Relaxed structures: GeS2

In GeS2, one Ge atom in 8 was replaced by Li, Mn or Pt. All runs used one cell of 24 atoms, in which the atoms and the lattice relaxed.

GeS2 (P42/nmc), relaxed in vdW-DF-cx (SIESTA):
{"group": "P4_2/nmc", "origin": 2, "cell": {"a": 3.518, "c": 10.726}, "sites": [["Ge", "2a", 0.25, 0.75, 0.25], ["S", "4d", 0.25, 0.25, 0.1145]]}

Li substituting for Ge in GeS2 (P42/nmc), 1 in 8, spin-polarized, relaxed in r2SCAN+D3(BJ) (VASP):
{"group": "I-4m2", "cell": {"a": 6.864, "c": 22.229}, "sites": [["Ge", "2b", 0, 0, 0.5], ["Ge", "4f", 0, 0.5, 0.0105], ["Ge", "8h", 0.25, 0.25, 0.75], ["Li", "2a", 0, 0, 0], ["S", "8i", 0, 0.248, 0.0686], ["S", "8i", 0, 0.2497, 0.8141], ["S", "8i", 0, 0.2516, 0.314], ["S", "8i", 0, 0.2567, 0.561]]}

Li substituting for Ge in GeS2 (P42/nmc), 1 in 8, spin-polarized, relaxed in rev-vdW-DF2 (VASP):
{"group": "I-4m2", "cell": {"a": 6.912, "c": 21.94}, "sites": [["Ge", "2b", 0, 0, 0.5], ["Ge", "4f", 0, 0.5, 0.011], ["Ge", "8h", 0.25, 0.25, 0.25], ["Li", "2a", 0, 0, 0], ["S", "8i", 0, 0.2469, 0.0704], ["S", "8i", 0, 0.2496, 0.8161], ["S", "8i", 0, 0.2524, 0.3159], ["S", "8i", 0, 0.2569, 0.5627]]}

Mn substituting for Ge in GeS2 (P42/nmc), 1 in 8, spin-polarized, relaxed in r2SCAN+D3(BJ) (VASP):
{"group": "I-4m2", "cell": {"a": 6.931, "c": 21.989}, "sites": [["Ge", "2b", 0, 0, 0.5], ["Ge", "4f", 0, 0.5, 0.0033], ["Ge", "8h", 0.25, 0.25, 0.75], ["Mn", "2a", 0, 0, 0], ["S", "8i", 0, 0.2481, 0.0654], ["S", "8i", 0, 0.2499, 0.814], ["S", "8i", 0, 0.2503, 0.314], ["S", "8i", 0, 0.2519, 0.5631]]}

Mn substituting for Ge in GeS2 (P42/nmc), 1 in 8, spin-polarized, relaxed in rev-vdW-DF2 (VASP) (doubtful):
{"group": "I-4m2", "cell": {"a": 7.006, "c": 21.428}, "sites": [["Ge", "2b", 0, 0, 0.5], ["Ge", "4f", 0, 0.5, 0.5027], ["Ge", "8h", 0.2496, 0.2504, 0.25], ["Mn", "2a", 0, 0, 0], ["S", "8i", 0, 0.2365, 0.0603], ["S", "8i", 0, 0.2456, 0.5682], ["S", "8i", 0, 0.2492, 0.8164], ["S", "8i", 0, 0.2506, 0.3167]]}

Pt substituting for Ge in GeS2 (P42/nmc), 1 in 8, relaxed in r2SCAN+D3(BJ) (VASP):
{"group": "I-4m2", "cell": {"a": 6.921, "c": 21.734}, "sites": [["Ge", "2b", 0, 0, 0.5], ["Ge", "4f", 0, 0.5, 0.0088], ["Ge", "8h", 0.2499, 0.2501, 0.75], ["Pt", "2a", 0, 0, 0], ["S", "8i", 0, 0.2377, 0.0722], ["S", "8i", 0, 0.2499, 0.3149], ["S", "8i", 0, 0.2504, 0.8147], ["S", "8i", 0, 0.2583, 0.5607]]}

Pt substituting for Ge in GeS2 (P42/nmc), 1 in 8, relaxed in rev-vdW-DF2 (VASP):
{"group": "I-4m2", "cell": {"a": 6.979, "c": 21.414}, "sites": [["Ge", "2b", 0, 0, 0.5], ["Ge", "4f", 0, 0.5, 0.0087], ["Ge", "8h", 0.2499, 0.2501, 0.25], ["Pt", "2a", 0, 0, 0], ["S", "8i", 0, 0.2369, 0.0737], ["S", "8i", 0, 0.2499, 0.317], ["S", "8i", 0, 0.2504, 0.8167], ["S", "8i", 0, 0.2577, 0.5628]]}

Pt substituting for Ge in GeS2 (P42/nmc), 1 in 8, relaxed in LDA (GPAW):
{"group": "I-4m2", "cell": {"a": 6.897, "c": 20.301}, "sites": [["Ge", "2b", 0, 0, 0.5], ["Ge", "4f", 0, 0.5, 0.0101], ["Ge", "8h", 0.2497, 0.2503, 0.25], ["Pt", "2a", 0, 0, 0], ["S", "8i", 0, 0.234, 0.0772], ["S", "8i", 0, 0.2496, 0.8199], ["S", "8i", 0, 0.2506, 0.3205], ["S", "8i", 0, 0.2589, 0.5652]]}

Pt substituting for Ge in GeS2 (P42/nmc), 1 in 8, relaxed in vdW-DF-cx (SIESTA):
{"group": "I-4m2", "cell": {"a": 7.008, "c": 21.071}, "sites": [["Ge", "2b", 0, 0, 0.5], ["Ge", "4f", 0, 0.5, 0.0084], ["Ge", "8h", 0.2497, 0.2503, 0.25], ["Pt", "2a", 0, 0, 0], ["S", "8i", 0, 0.2353, 0.0753], ["S", "8i", 0, 0.2502, 0.3196], ["S", "8i", 0, 0.2502, 0.8191], ["S", "8i", 0, 0.2571, 0.5654]]}
